Relaxed structures: Zr2PdGe2

One point defect at a time was put into Zr2PdGe2: Ge vacancy (next to 1 Ge, 3 Pd and 5 Zr); Zr vacancy (15-fold site). The perfect cell has 30 atoms. Its lattice was held, and the atoms relaxed.

Zr2PdGe2 (C2/m), relaxed in r2SCAN+D3(BJ):
{"group": "C2/m", "cell": {"a": 10.338, "b": 4.008, "c": 9.647, "beta": 117.65}, "sites": [["Ge", "4i", 0.0304, 0.5, 0.3871], ["Ge", "4i", 0.1342, 0.5, 0.071], ["Pd", "4i", 0.2145, 0.5, 0.8566], ["Zr", "4i", 0.0077, 0, 0.1815], ["Zr", "4i", 0.1895, 0, 0.6016]]}

A neutral Ge vacancy (next to 1 Ge, 3 Pd and 5 Zr) in Zr2PdGe2 (C2/m), 30-atom cell, relaxed in r2SCAN:
29
Lattice="5.1901 6.0448 -0.0052 -5.1901 6.0448 0.0052 -4.4922 0 8.5958" pbc="T T T"
Ge 0.874 6.045 0.468
Ge 1.082 2.011 0.607
Ge 1.082 10.078 0.607
Pd 2.272 4.09 1.247
Pd -2.831 6.045 1.167
Pd 2.272 8 1.247
Zr -0.778 4.043 1.519
Zr -5.964 6.045 1.545
Zr -0.778 8.046 1.519
Ge -1.422 2.019 3.318
Ge -1.449 6.045 3.309
Ge -1.422 10.07 3.318
Zr -3.763 4.012 3.424
Zr 1.428 6.045 3.409
Zr -3.763 8.077 3.424
Zr -0.732 4.02 5.166
Zr -5.943 6.045 5.186
Zr -0.732 8.07 5.166
Ge -3.035 1.992 5.289
Ge -3.09 6.045 5.303
Ge -3.035 10.098 5.289
Zr -3.656 3.97 7.084
Zr 1.413 6.045 7.061
Zr -3.656 8.12 7.084
Pd -6.662 4.352 7.434
Pd -1.573 6.045 7.377
Pd -6.662 7.738 7.434
Ge -5.641 2.124 7.976
Ge -5.641 9.965 7.976

A neutral Ge vacancy (next to 1 Ge, 3 Pd and 5 Zr) in Zr2PdGe2 (C2/m), 30-atom cell, relaxed in PBEsol:
29
Lattice="5.1402 6.0168 0.0019 -5.1402 6.0168 -0.0019 -4.4372 0 8.5185" pbc="T T T"
Ge 0.829 6.017 0.45
Ge 1.086 2.01 0.604
Ge 1.086 10.024 0.604
Pd -2.798 6.017 1.146
Pd 2.244 4.089 1.243
Pd 2.244 7.945 1.243
Zr -0.772 4.012 1.508
Zr -5.887 6.017 1.524
Zr -0.772 8.021 1.508
Ge -1.389 2.003 3.289
Ge -1.416 6.017 3.277
Ge -1.389 10.031 3.289
Zr -3.703 3.994 3.39
Zr 1.43 6.017 3.378
Zr -3.703 8.04 3.39
Zr -0.727 3.997 5.126
Zr -5.879 6.017 5.143
Zr -0.727 8.037 5.126
Ge -3.009 1.979 5.243
Ge -3.009 10.054 5.243
Ge -3.051 6.017 5.256
Zr -3.616 3.951 7.019
Zr 1.403 6.017 7.005
Zr -3.616 8.082 7.019
Pd -1.554 6.017 7.322
Pd -6.592 4.328 7.356
Pd -6.592 7.706 7.356
Ge -5.583 2.113 7.903
Ge -5.583 9.92 7.903

A neutral Zr vacancy (15-fold site) in Zr2PdGe2 (C2/m), 30-atom cell, relaxed in r2SCAN:
29
Lattice="5.1901 6.0448 -0.0052 -5.1901 6.0448 0.0052 -4.4922 0 8.5958" pbc="T T T"
Ge 1.074 2.027 0.614
Ge 1.051 6.045 0.606
Ge 1.074 10.063 0.614
Pd -2.845 6.045 1.173
Pd 2.31 4.034 1.268
Pd 2.31 8.056 1.268
Zr -0.752 4.026 1.557
Zr -5.933 6.045 1.557
Zr -0.752 8.063 1.557
Ge -1.414 6.045 3.297
Ge -1.387 1.941 3.392
Zr -3.716 3.988 3.418
Zr -3.716 8.102 3.418
Ge -1.387 10.148 3.392
Zr 1.485 6.045 3.453
Zr -0.742 4.089 5.161
Ge -3.112 6.045 5.223
Zr -0.742 8.001 5.161
Ge -3.076 2.017 5.287
Ge -3.076 10.072 5.287
Zr -3.771 4.044 7.017
Zr -3.771 8.046 7.017
Zr 1.468 6.045 7.052
Pd -1.626 6.045 7.335
Pd -6.83 3.997 7.391
Pd -6.83 8.092 7.391
Ge -5.582 6.045 7.862
Ge -5.577 2.003 7.996
Ge -5.577 10.086 7.996

A neutral Zr vacancy (15-fold site) in Zr2PdGe2 (C2/m), 30-atom cell, relaxed in PBEsol:
29
Lattice="5.1402 6.0168 0.0019 -5.1402 6.0168 -0.0019 -4.4372 0 8.5185" pbc="T T T"
Ge 1.077 2.017 0.612
Ge 1.034 6.017 0.601
Ge 1.077 10.016 0.612
Pd -2.814 6.017 1.167
Pd 2.288 4.023 1.265
Pd 2.288 8.011 1.265
Zr -0.742 4 1.543
Zr -5.87 6.017 1.528
Zr -0.742 8.033 1.543
Ge -1.387 6.017 3.27
Ge -1.354 1.924 3.367
Zr -3.651 3.96 3.38
Zr 1.481 6.017 3.42
Zr -3.651 8.074 3.38
Ge -1.354 10.11 3.367
Zr -0.746 4.069 5.124
Zr -0.746 7.965 5.124
Ge -3.058 2.001 5.24
Ge -3.112 6.017 5.18
Ge -3.058 10.032 5.24
Zr -3.721 4.014 6.96
Zr 1.459 6.017 7.003
Zr -3.721 8.019 6.96
Pd -6.747 3.979 7.308
Pd -1.604 6.017 7.268
Pd -6.747 8.054 7.308
Ge -5.526 6.017 7.768
Ge -5.518 1.991 7.924
Ge -5.518 10.043 7.924

A neutral Zr vacancy (15-fold site) in Zr2PdGe2 (C2/m), 30-atom cell, relaxed in r2SCAN+D3(BJ):
29
Lattice="5.1692 6.0123 -0.0035 -5.1692 6.0123 0.0035 -4.4713 0 8.5479" pbc="T T T"
Ge 1.07 2.018 0.611
Ge 1.036 6.012 0.601
Ge 1.07 10.006 0.611
Pd -2.829 6.012 1.159
Pd 2.303 4.017 1.262
Pd 2.303 8.008 1.262
Zr -0.748 4.001 1.553
Zr -5.901 6.012 1.551
Zr -0.748 8.024 1.553
Ge -1.412 6.012 3.28
Ge -1.376 1.923 3.381
Zr -3.7 3.965 3.399
Zr 1.477 6.012 3.433
Zr -3.7 8.06 3.399
Ge -1.376 10.102 3.381
Zr -0.737 4.067 5.134
Zr -0.737 7.958 5.134
Ge -3.108 6.012 5.192
Ge -3.06 2.004 5.256
Ge -3.06 10.02 5.256
Zr -3.757 4.02 6.974
Zr 1.465 6.012 7.014
Zr -3.757 8.004 6.974
Pd -6.798 3.975 7.347
Pd -1.621 6.012 7.298
Pd -6.798 8.05 7.347
Ge -5.556 6.012 7.805
Ge -5.548 1.99 7.952
Ge -5.548 10.034 7.952
